CaMgSn (P4/nmm)

The starting structure is a calculated one from the Alexandria database (agm002286784).

We optimised the atoms and lattice with plane-wave r2SCAN in VASP, keeping the symmetry. For comparison we relaxed it with PBEsol (VASP) and the machine-learned potential PET-OMAD-S.

Computing times, on virtual CPUs of a shared Intel Xeon server
Method | k-points | One run
r2SCAN (VASP) | 8×8×5 | 2.8 min on 1 CPU
PBEsol (VASP) | 8×8×5 | 75 s on 1 CPU
v2-sregTM (VASP) | 8×8×5 | 2.2 min on 1 CPU
SCAN (VASP) | 8×8×5 | 4.7 min on 2 CPUs
HSE06 (VASP) | 5×5×3 | 2.3 min on 16 CPUs
PET-OMAD-S | n/a | under 1 s on 1 CPU
One run is the wall time to compute the 6-atom cell from scratch, at fixed geometry with those k-points, plus any analysis of its bands, orbitals and charges, which differs between methods.

The thermal expansion is from quasi-harmonic theory to first order, for the perfect crystal. Against 74 measured crystals, r2SCAN's mean coefficient was typically 10% off, and one time in ten 30% or more. PBEsol's was no worse, at 9% and 21%. The phonons were computed in supercells, with k-meshes of their own and a smearing of 0.3 eV. r2SCAN finds a gap in CaMgSn, but PBEsol had decided which cells count as metals. The learned potential's expansion is only a rough guide: typically 10% off PBEsol's, and at times a third or more. A metal's electrons add a small part, which the learned potential leaves out.

Band gap (eV): r2SCAN gives 0.08, PBEsol gives 0.00
Formation energy (eV/atom): r2SCAN gives −0.626, PBEsol gives −0.575, PET-OMAD-S gives −0.578
Volume per atom (Å³): r2SCAN gives 27.47, PBEsol gives 26.82, PET-OMAD-S gives 26.69
Mean linear thermal expansion coefficient at 300 K (10⁻⁶/K): r2SCAN gives 15.9, PBEsol gives 16.6, PET-OMAD-S gives 20.1

A sample of this composition has been made, with a cell that fits Pnma (quoted by Freccero et al., 2023).

At 0 K, r2SCAN finds no imaginary vibration at the zone centre.

The crystal is tetragonal (P4/nmm). Its primitive cell in extended XYZ format, in Å:
6
Lattice="4.6251 0 0 0 4.6251 0 0 0 7.7048" pbc="T T T"
Mg 0 0 0
Mg 2.313 2.313 0
Ca 2.313 0 2.616
Ca 0 2.313 5.089
Sn 2.313 0 5.868
Sn 0 2.313 1.836